Relaxed structures: Ta2O5

In Ta2O5, every Ta atom was replaced by V or Nb. Each began in the structure of Ta2O5, and the atoms and the lattice relaxed within its symmetry.

V2O5 (Cmmm), unstable to distortion according to a learned potential, relaxed in PBEsol (GPAW):
{"group": "Cmmm", "cell": {"a": 3.624, "b": 12.154, "c": 3.62}, "sites": [["O", "2a", 0, 0, 0], ["O", "4i", 0, 0.319, 0], ["O", "4j", 0, 0.1508, 0.5], ["V", "4i", 0, 0.1458, 0]]}

Nb2O5 (Cmmm), unstable to distortion according to a learned potential, relaxed in PBEsol (GPAW):
{"group": "Cmmm", "cell": {"a": 3.817, "b": 12.996, "c": 3.845}, "sites": [["Nb", "4i", 0, 0.3545, 0], ["O", "2b", 0, 0.5, 0], ["O", "4i", 0, 0.1843, 0], ["O", "4j", 0, 0.3496, 0.5]]}

V2O5 (Cmmm), held on the lattice of Ta2O5, relaxed in PBEsol (GPAW):
{"group": "Cmmm", "cell": {"a": 3.849, "b": 13.013, "c": 3.868}, "sites": [["O", "2b", 0, 0.5, 0], ["O", "4i", 0, 0.1801, 0], ["O", "4j", 0, 0.3539, 0.5], ["V", "4i", 0, 0.3576, 0]]}
